Orthorhombic Y4RuCo3 from first principles

The starting structure is a calculated one from the Alexandria database (agm006104165).

Method
PBEsol: plane-wave DFT (VASP), gave the structure
MACE-MPA-0: machine-learned potential, relaxed for itself
r2SCAN: meta-GGA DFT (VASP), at the PBEsol geometry
EV93: DFT with a GGA for band gaps (VASP), at the PBEsol geometry

Computing times, on virtual CPUs of a shared Intel Xeon server
Method | k-points | One run
PBEsol (VASP) | 9×9×4 | not given
EV93 (VASP) | 9×9×4 | not given
r2SCAN (VASP) | 9×9×4 | not given
MACE-MPA-0 | n/a | under 1 s on 1 CPU
PBEsol+DMFT (w2dynamics) | 10×8×4 | 11 min on 16 CPUs
One run is the wall time to compute the 8-atom cell from scratch, at fixed geometry with those k-points, plus any analysis of its bands, orbitals and charges, which differs between methods. DMFT's k-points and times are for primitive cells, which can have fewer atoms, and one run covers its bands and all the iterations of its loop.

EV93 is Engel and Vosko's GGA, whose exchange was fitted to atoms' potentials and not to energies. The density of states is a broadened average over interpolated bands, and can be 20% or more from the value at the Fermi level itself. The spins were started parallel, and another order may lie lower.

Properties
Property | Method and value
Formation energy (eV/atom) | PBEsol gives −0.190, MACE-MPA-0 gives −0.214
Spin moment per atom (μB) | PBEsol gives 0.15, r2SCAN gives 0.28, EV93 gives 0.20
Volume per atom (Å³) | PBEsol gives 19.90, MACE-MPA-0 gives 21.05
Bulk modulus (GPa) | MACE-MPA-0 gives 74
Density of states at E_F (states/eV per atom) | PBEsol gives 1.02, r2SCAN gives 0.78, EV93 gives 0.88

It has no band gap in PBEsol. Dynamical mean-field theory (PBEsol+DMFT in w2dynamics; U = 7.3 eV and J = 0.88 eV on Co d; U = 4.7 eV and J = 0.62 eV on Ru d) describes the paramagnet at 600 K. Such results depend on U and J. The paramagnet is a Fermi liquid. It has a mass enhancement of 1.4 and no large unscreened d moment.

Stability
At 0 K, MACE-MPA-0 finds no imaginary vibration in a supercell of 32 atoms.

Structure
The crystal is orthorhombic (Pmm2). Its primitive cell in extended XYZ format, in Å:
8
Lattice="3.8874 0 0 0 4.0748 0 0 0 10.0526" pbc="T T T"
Co 0 0 3.065
Co 0 2.037 7.912
Co 1.944 0 4.096
Y 0 0 0.004
Y 0 2.037 5.013
Y 1.944 0 7.093
Y 1.944 2.037 2.121
Ru 1.944 2.037 9.164